Relaxed structures: GaSBr

In GaSBr, one Ga atom in 8 was replaced by Al or Pb. All runs used one cell of 24 atoms, in which the atoms and the lattice relaxed.

GaSBr (Pmn21), relaxed in HSE06+D3 (VASP):
{"group": "Pmn2_1", "cell": {"a": 3.707, "b": 8.141, "c": 5.297}, "sites": [["Br", "2a", 0, 0.6444, 0.7769], ["Ga", "2a", 0, 0.8814, 0.0036], ["S", "2a", 0, 0.1194, 0.7671]]}

GaSBr (Pmn21), relaxed in rVV10 (our DFT code):
{"group": "Pmn2_1", "cell": {"a": 3.741, "b": 7.763, "c": 5.335}, "sites": [["Br", "2a", 0, 0.6291, 0.7635], ["Ga", "2a", 0, 0.8766, 0.0075], ["S", "2a", 0, 0.1341, 0.7766]]}

Al substituting for Ga in GaSBr (Pmn21), 1 in 8, relaxed in HSE06+D3 (VASP):
24
Lattice="-7.4136 0.0012 -5.2985 7.4136 0.0012 -5.2985 0 -8.1686 -5.297" pbc="T T T"
Br 0 -5.273 -11.781
Ga -3.706 -7.197 -10.582
Ga 0 -7.202 -10.58
Ga 3.706 -7.197 -10.582
S -5.575 -7.215 -9.202
S -1.855 -7.193 -9.184
S 1.855 -7.193 -9.184
S 5.575 -7.215 -9.202
Br -1.856 -2.908 -9.124
Br 1.856 -2.908 -9.124
Ga -1.85 -0.973 -7.933
Ga 1.85 -0.973 -7.933
Br -3.707 -5.265 -6.477
Br 3.707 -5.265 -6.477
S -3.702 -0.967 -6.537
S 0 -0.974 -6.533
S 3.702 -0.967 -6.537
Br 0 -5.286 -6.442
Al 0 -7.194 -5.275
Br -1.85 -2.892 -3.821
Br 1.85 -2.892 -3.821
Ga -1.854 -0.958 -2.627
Ga 1.854 -0.958 -2.627
S 0 -0.935 -1.231

Al substituting for Ga in GaSBr (Pmn21), 1 in 8, relaxed in rVV10 (our DFT code):
24
Lattice="-7.4761 0.0024 -5.3288 7.4761 0.0024 -5.3288 0 -7.7755 -5.3252" pbc="T T T"
Br 0 -4.892 -11.919
Ga -3.737 -6.807 -10.621
Ga 0 -6.813 -10.618
Ga 3.737 -6.807 -10.621
Br -1.872 -2.894 -9.252
Br 1.872 -2.894 -9.252
S -5.629 -6.758 -9.208
S 5.629 -6.758 -9.208
S -1.871 -6.728 -9.181
S 1.871 -6.728 -9.181
Ga -1.864 -0.968 -7.959
Ga 1.864 -0.968 -7.959
Br -3.739 -4.885 -6.587
Br 3.739 -4.885 -6.587
Br 0 -4.913 -6.542
S -3.731 -1.034 -6.521
S 0 -1.043 -6.517
S 3.731 -1.034 -6.521
Al 0 -6.806 -5.282
Br -1.864 -2.875 -3.913
Br 1.864 -2.875 -3.913
Ga -1.87 -0.95 -2.618
Ga 1.87 -0.95 -2.618
S 0 -0.992 -1.179

Al substituting for Ga in GaSBr (Pmn21), 1 in 8, relaxed in r2SCAN+D3(BJ) (our DFT code):
24
Lattice="-7.3845 0.0027 -5.2741 7.3845 0.0027 -5.2741 0 -7.8718 -5.27" pbc="T T T"
Br 0 -5.005 -11.753
Ga -3.689 -6.911 -10.521
Ga 0 -6.916 -10.519
Ga 3.689 -6.911 -10.521
S -5.549 -6.898 -9.136
S -1.847 -6.877 -9.118
S 1.847 -6.877 -9.118
S 5.549 -6.898 -9.136
Br -1.848 -2.874 -9.115
Br 1.848 -2.874 -9.115
Ga -1.843 -0.961 -7.887
Ga 1.843 -0.961 -7.887
Br -3.693 -4.999 -6.473
Br 3.693 -4.999 -6.473
S -3.688 -0.986 -6.486
S 0 -0.992 -6.484
S 3.688 -0.986 -6.486
Br 0 -5.01 -6.443
Al 0 -6.899 -5.239
Br -1.843 -2.862 -3.833
Br 1.843 -2.862 -3.833
Ga -1.847 -0.948 -2.605
Ga 1.847 -0.948 -2.605
S 0 -0.951 -1.204

Pb substituting for Ga in GaSBr (Pmn21), 1 in 8, spin-polarized, relaxed in HSE06+D3 (VASP):
24
Lattice="-7.5021 0.084 -5.353 7.5021 0.084 -5.353 0 -8.2616 -5.2375" pbc="T T T"
Br 0 -5.33 -11.704
Ga 0 -7.31 -10.563
Ga -3.711 -7.326 -10.509
Ga 3.711 -7.326 -10.509
Br -1.895 -2.716 -9.326
Br 1.895 -2.716 -9.326
S -1.838 -7.341 -9.165
S 1.838 -7.341 -9.165
S -5.419 -7.198 -8.987
S 5.419 -7.198 -8.987
Ga -1.903 -0.855 -8.015
Ga 1.903 -0.855 -8.015
Br 0 -4.696 -7.019
S 0 -0.917 -6.661
S -3.764 -0.95 -6.601
S 3.764 -0.95 -6.601
Br -3.631 -5.438 -6.306
Br 3.631 -5.438 -6.306
Pb 0 -6.711 -5.28
Br -1.888 -2.952 -3.82
Br 1.888 -2.952 -3.82
Ga -1.848 -1.006 -2.635
Ga 1.848 -1.006 -2.635
S 0 -0.88 -1.273

Pb substituting for Ga in GaSBr (Pmn21), 1 in 8, spin-polarized, relaxed in rVV10 (our DFT code):
24
Lattice="-7.569 0.1104 -5.3879 7.569 0.1104 -5.3879 0 -7.821 -5.2223" pbc="T T T"
Br 0 -4.856 -11.833
Ga 0 -6.832 -10.579
Ga -3.757 -6.903 -10.496
Ga 3.757 -6.903 -10.496
Br -1.933 -2.653 -9.489
Br 1.933 -2.653 -9.489
S -1.853 -6.816 -9.142
S 1.853 -6.816 -9.142
S -5.43 -6.692 -8.9
S 5.43 -6.692 -8.9
Ga -1.922 -0.821 -8.044
Ga 1.922 -0.821 -8.044
Br 0 -4.329 -7.266
S 0 -0.949 -6.653
S -3.808 -1.016 -6.6
S 3.808 -1.016 -6.6
Br -3.598 -5.036 -6.35
Br 3.598 -5.036 -6.35
Pb 0 -6.101 -5.176
Br -1.891 -2.924 -3.898
Br 1.891 -2.924 -3.898
Ga -1.833 -0.969 -2.612
Ga 1.833 -0.969 -2.612
S 0 -0.848 -1.191

Pb substituting for Ga in GaSBr (Pmn21), 1 in 8, spin-polarized, relaxed in r2SCAN+D3(BJ) (our DFT code):
24
Lattice="-7.4627 0.1134 -5.327 7.4627 0.1134 -5.327 0 -7.9687 -5.162" pbc="T T T"
Br 0 -5.032 -11.635
Ga 0 -6.995 -10.458
Ga -3.702 -7.034 -10.391
Ga 3.702 -7.034 -10.391
Br -1.897 -2.639 -9.335
Br 1.897 -2.639 -9.335
S -1.828 -7.013 -9.057
S 1.828 -7.013 -9.057
S -5.379 -6.879 -8.849
S 5.379 -6.879 -8.849
Ga -1.889 -0.811 -7.972
Ga 1.889 -0.811 -7.972
Br 0 -4.428 -7.073
S -3.745 -0.947 -6.556
S 0 -0.906 -6.611
S 3.745 -0.947 -6.556
Br -3.563 -5.186 -6.235
Br 3.563 -5.186 -6.235
Pb 0 -6.314 -5.172
Br -1.861 -2.913 -3.807
Br 1.861 -2.913 -3.807
Ga -1.825 -0.971 -2.602
Ga 1.825 -0.971 -2.602
S 0 -0.825 -1.224
